Relaxed structures: BeSe

In BeSe, one Be atom in 27 was replaced by Ru, Rh or Ir. All runs used one cell of 54 atoms, in which the atoms and the lattice relaxed.

BeSe (F-43m), relaxed in MS0 (VASP):
{"group": "F-43m", "cell": {"a": 5.152}, "sites": [["Be", "4a", 0, 0, 0], ["Se", "4d", 0.25, 0.25, 0.75]]}

Ru substituting for Be in BeSe (F-43m), 1 in 27, spin-polarized, relaxed in r2SCAN (our DFT code):
{"group": "F-43m", "cell": {"a": 15.551}, "sites": [["Be", "16e", 0.1665, 0.1665, 0.3335], ["Be", "16e", 0.1666, 0.1666, 0.6666], ["Be", "24f", 0, 0, 0.3333], ["Be", "48h", 0.0002, 0.168, 0.832], ["Ru", "4a", 0, 0, 0], ["Se", "4d", 0.25, 0.25, 0.75], ["Se", "16e", 0.0833, 0.0833, 0.4167], ["Se", "16e", 0.0897, 0.0897, 0.0897], ["Se", "24g", 0.0835, 0.25, 0.25], ["Se", "48h", 0.0833, 0.0833, 0.75]]}

Ru substituting for Be in BeSe (F-43m), 1 in 27, spin-polarized, relaxed in PBEsol (our DFT code):
{"group": "F-43m", "cell": {"a": 15.443}, "sites": [["Be", "16e", 0.1665, 0.1665, 0.3335], ["Be", "16e", 0.1666, 0.1666, 0.6666], ["Be", "24f", 0, 0, 0.3333], ["Be", "48h", 0.0005, 0.1679, 0.8321], ["Ru", "4a", 0, 0, 0], ["Se", "4d", 0.25, 0.25, 0.75], ["Se", "16e", 0.0833, 0.0833, 0.4167], ["Se", "16e", 0.0893, 0.0893, 0.0893], ["Se", "24g", 0.0835, 0.25, 0.25], ["Se", "48h", 0.0833, 0.0833, 0.75]]}

Ru substituting for Be in BeSe (F-43m), 1 in 27, spin-polarized, relaxed in r2SCAN+D3(BJ) (our DFT code):
{"group": "F-43m", "cell": {"a": 15.461}, "sites": [["Be", "16e", 0.1665, 0.1665, 0.3335], ["Be", "16e", 0.1666, 0.1666, 0.6666], ["Be", "24f", 0, 0, 0.3333], ["Be", "48h", 0.0003, 0.168, 0.832], ["Ru", "4a", 0, 0, 0], ["Se", "4d", 0.25, 0.25, 0.75], ["Se", "16e", 0.0833, 0.0833, 0.4167], ["Se", "16e", 0.0899, 0.0899, 0.0899], ["Se", "24g", 0.0835, 0.25, 0.25], ["Se", "48h", 0.0833, 0.0833, 0.75]]}

Ru substituting for Be in BeSe (F-43m), 1 in 27, spin-polarized, relaxed in MS0 (VASP):
{"group": "F-43m", "cell": {"a": 15.52}, "sites": [["Be", "16e", 0.1665, 0.1665, 0.3335], ["Be", "16e", 0.1666, 0.1666, 0.6666], ["Be", "24f", 0, 0, 0.3333], ["Be", "48h", 0.0002, 0.1679, 0.832], ["Ru", "4a", 0, 0, 0], ["Se", "4d", 0.25, 0.25, 0.75], ["Se", "16e", 0.0833, 0.0833, 0.4167], ["Se", "16e", 0.0898, 0.0898, 0.0898], ["Se", "24g", 0.0834, 0.25, 0.25], ["Se", "48h", 0.0833, 0.0833, 0.75]]}

Rh substituting for Be in BeSe (F-43m), 1 in 27, spin-polarized, relaxed in r2SCAN (our DFT code):
{"group": "F-43m", "cell": {"a": 15.56}, "sites": [["Be", "16e", 0.1665, 0.1665, 0.3335], ["Be", "16e", 0.1666, 0.1666, 0.6666], ["Be", "24f", 0, 0, 0.3333], ["Be", "48h", 0.0001, 0.1681, 0.8319], ["Rh", "4a", 0, 0, 0], ["Se", "4d", 0.25, 0.25, 0.75], ["Se", "16e", 0.0833, 0.0833, 0.4167], ["Se", "16e", 0.0903, 0.0903, 0.0903], ["Se", "24g", 0.0835, 0.25, 0.25], ["Se", "48h", 0.0833, 0.0833, 0.75]]}

Rh substituting for Be in BeSe (F-43m), 1 in 27, spin-polarized, relaxed in PBEsol (our DFT code):
{"group": "F-43m", "cell": {"a": 15.45}, "sites": [["Be", "16e", 0.1665, 0.1665, 0.3335], ["Be", "16e", 0.1666, 0.1666, 0.6666], ["Be", "24f", 0, 0, 0.3333], ["Be", "48h", 0.0004, 0.1679, 0.8321], ["Rh", "4a", 0, 0, 0], ["Se", "4d", 0.25, 0.25, 0.75], ["Se", "16e", 0.0833, 0.0833, 0.4167], ["Se", "16e", 0.0899, 0.0899, 0.0899], ["Se", "24g", 0.0835, 0.25, 0.25], ["Se", "48h", 0.0833, 0.0833, 0.75]]}

Rh substituting for Be in BeSe (F-43m), 1 in 27, spin-polarized, relaxed in r2SCAN+D3(BJ) (our DFT code):
{"group": "F-43m", "cell": {"a": 15.471}, "sites": [["Be", "16e", 0.1665, 0.1665, 0.3335], ["Be", "16e", 0.1666, 0.1666, 0.6666], ["Be", "24f", 0, 0, 0.3333], ["Be", "48h", 0.0002, 0.1681, 0.8319], ["Rh", "4a", 0, 0, 0], ["Se", "4d", 0.25, 0.25, 0.75], ["Se", "16e", 0.0833, 0.0833, 0.4167], ["Se", "16e", 0.0904, 0.0904, 0.0904], ["Se", "24g", 0.0835, 0.25, 0.25], ["Se", "48h", 0.0833, 0.0833, 0.75]]}

Rh substituting for Be in BeSe (F-43m), 1 in 27, spin-polarized, relaxed in MS0 (VASP):
{"group": "F-43m", "cell": {"a": 15.528}, "sites": [["Be", "16e", 0.1665, 0.1665, 0.3335], ["Be", "16e", 0.1666, 0.1666, 0.6666], ["Be", "24f", 0, 0, 0.3333], ["Be", "48h", 0.0001, 0.168, 0.832], ["Rh", "4a", 0, 0, 0], ["Se", "4d", 0.25, 0.25, 0.75], ["Se", "16e", 0.0833, 0.0833, 0.4167], ["Se", "16e", 0.0903, 0.0903, 0.0903], ["Se", "24g", 0.0834, 0.25, 0.25], ["Se", "48h", 0.0833, 0.0833, 0.75]]}

Rh substituting for Be in BeSe (F-43m), 1 in 27, spin-polarized, relaxed in HISS (our DFT code):
{"group": "F-43m", "cell": {"a": 15.494}, "sites": [["Be", "16e", 0.1665, 0.1665, 0.3335], ["Be", "16e", 0.1666, 0.1666, 0.6666], ["Be", "24f", 0, 0, 0.3333], ["Be", "48h", 0, 0.1682, 0.8318], ["Rh", "4a", 0, 0, 0], ["Se", "4d", 0.25, 0.25, 0.75], ["Se", "16e", 0.0833, 0.0833, 0.4167], ["Se", "16e", 0.0908, 0.0908, 0.0908], ["Se", "24g", 0.0834, 0.25, 0.25], ["Se", "48h", 0.0833, 0.0833, 0.75]]}

Rh substituting for Be in BeSe (F-43m), 1 in 27, spin-polarized, relaxed in HSE06 (our DFT code):
{"group": "F-43m", "cell": {"a": 15.517}, "sites": [["Be", "16e", 0.1665, 0.1665, 0.3335], ["Be", "16e", 0.1666, 0.1666, 0.6666], ["Be", "24f", 0, 0, 0.3333], ["Be", "48h", 0.0001, 0.1681, 0.8319], ["Rh", "4a", 0, 0, 0], ["Se", "4d", 0.25, 0.25, 0.75], ["Se", "16e", 0.0833, 0.0833, 0.4167], ["Se", "16e", 0.0905, 0.0905, 0.0905], ["Se", "24g", 0.0834, 0.25, 0.25], ["Se", "48h", 0.0833, 0.0833, 0.75]]}

Ir substituting for Be in BeSe (F-43m), 1 in 27, spin-polarized, relaxed in r2SCAN (our DFT code):
{"group": "F-43m", "cell": {"a": 15.558}, "sites": [["Be", "16e", 0.1665, 0.1665, 0.3335], ["Be", "16e", 0.1666, 0.1666, 0.6666], ["Be", "24f", 0, 0, 0.3333], ["Be", "48h", 0.0002, 0.1681, 0.8319], ["Ir", "4a", 0, 0, 0], ["Se", "4d", 0.25, 0.25, 0.75], ["Se", "16e", 0.0833, 0.0833, 0.4167], ["Se", "16e", 0.0902, 0.0902, 0.0902], ["Se", "24g", 0.0835, 0.25, 0.25], ["Se", "48h", 0.0833, 0.0833, 0.75]]}

Ir substituting for Be in BeSe (F-43m), 1 in 27, spin-polarized, relaxed in PBEsol (our DFT code) (doubtful):
{"group": "F-43m", "cell": {"a": 15.435}, "sites": [["Be", "16e", 0.1665, 0.1665, 0.3335], ["Be", "16e", 0.1665, 0.1665, 0.6665], ["Be", "24f", 0, 0, 0.3334], ["Be", "48h", 0.0007, 0.1677, 0.8323], ["Ir", "4a", 0, 0, 0], ["Se", "4d", 0.25, 0.25, 0.75], ["Se", "16e", 0.0833, 0.0833, 0.4167], ["Se", "16e", 0.0896, 0.0896, 0.0896], ["Se", "24g", 0.0836, 0.25, 0.25], ["Se", "48h", 0.0832, 0.0832, 0.75]]}

Ir substituting for Be in BeSe (F-43m), 1 in 27, spin-polarized, relaxed in r2SCAN+D3(BJ) (our DFT code):
{"group": "F-43m", "cell": {"a": 15.469}, "sites": [["Be", "16e", 0.1665, 0.1665, 0.3335], ["Be", "16e", 0.1666, 0.1666, 0.6666], ["Be", "24f", 0, 0, 0.3333], ["Be", "48h", 0.0003, 0.1681, 0.8319], ["Ir", "4a", 0, 0, 0], ["Se", "4d", 0.25, 0.25, 0.75], ["Se", "16e", 0.0833, 0.0833, 0.4167], ["Se", "16e", 0.0903, 0.0903, 0.0903], ["Se", "24g", 0.0835, 0.25, 0.25], ["Se", "48h", 0.0833, 0.0833, 0.75]]}

Ir substituting for Be in BeSe (F-43m), 1 in 27, spin-polarized, relaxed in MS0 (VASP):
{"group": "F-43m", "cell": {"a": 15.521}, "sites": [["Be", "16e", 0.1665, 0.1665, 0.3335], ["Be", "16e", 0.1666, 0.1666, 0.6666], ["Be", "24f", 0, 0, 0.3333], ["Be", "48h", 0.0003, 0.1679, 0.8321], ["Ir", "4a", 0, 0, 0], ["Se", "4d", 0.25, 0.25, 0.75], ["Se", "16e", 0.0833, 0.0833, 0.4167], ["Se", "16e", 0.0897, 0.0897, 0.0897], ["Se", "24g", 0.0834, 0.25, 0.25], ["Se", "48h", 0.0833, 0.0833, 0.75]]}

Ir substituting for Be in BeSe (F-43m), 1 in 27, spin-polarized, relaxed in HISS (our DFT code):
{"group": "F-43m", "cell": {"a": 15.491}, "sites": [["Be", "16e", 0.1665, 0.1665, 0.3335], ["Be", "16e", 0.1666, 0.1666, 0.6666], ["Be", "24f", 0, 0, 0.3333], ["Be", "48h", 0.0001, 0.1682, 0.8318], ["Ir", "4a", 0, 0, 0], ["Se", "4d", 0.25, 0.25, 0.75], ["Se", "16e", 0.0833, 0.0833, 0.4167], ["Se", "16e", 0.0905, 0.0905, 0.0905], ["Se", "24g", 0.0835, 0.25, 0.25], ["Se", "48h", 0.0833, 0.0833, 0.75]]}

Ir substituting for Be in BeSe (F-43m), 1 in 27, spin-polarized, relaxed in HSE06 (our DFT code):
{"group": "F-43m", "cell": {"a": 15.514}, "sites": [["Be", "16e", 0.1665, 0.1665, 0.3335], ["Be", "16e", 0.1666, 0.1666, 0.6666], ["Be", "24f", 0, 0, 0.3333], ["Be", "48h", 0.0002, 0.1681, 0.8319], ["Ir", "4a", 0, 0, 0], ["Se", "4d", 0.25, 0.25, 0.75], ["Se", "16e", 0.0833, 0.0833, 0.4167], ["Se", "16e", 0.0903, 0.0903, 0.0903], ["Se", "24g", 0.0835, 0.25, 0.25], ["Se", "48h", 0.0833, 0.0833, 0.75]]}
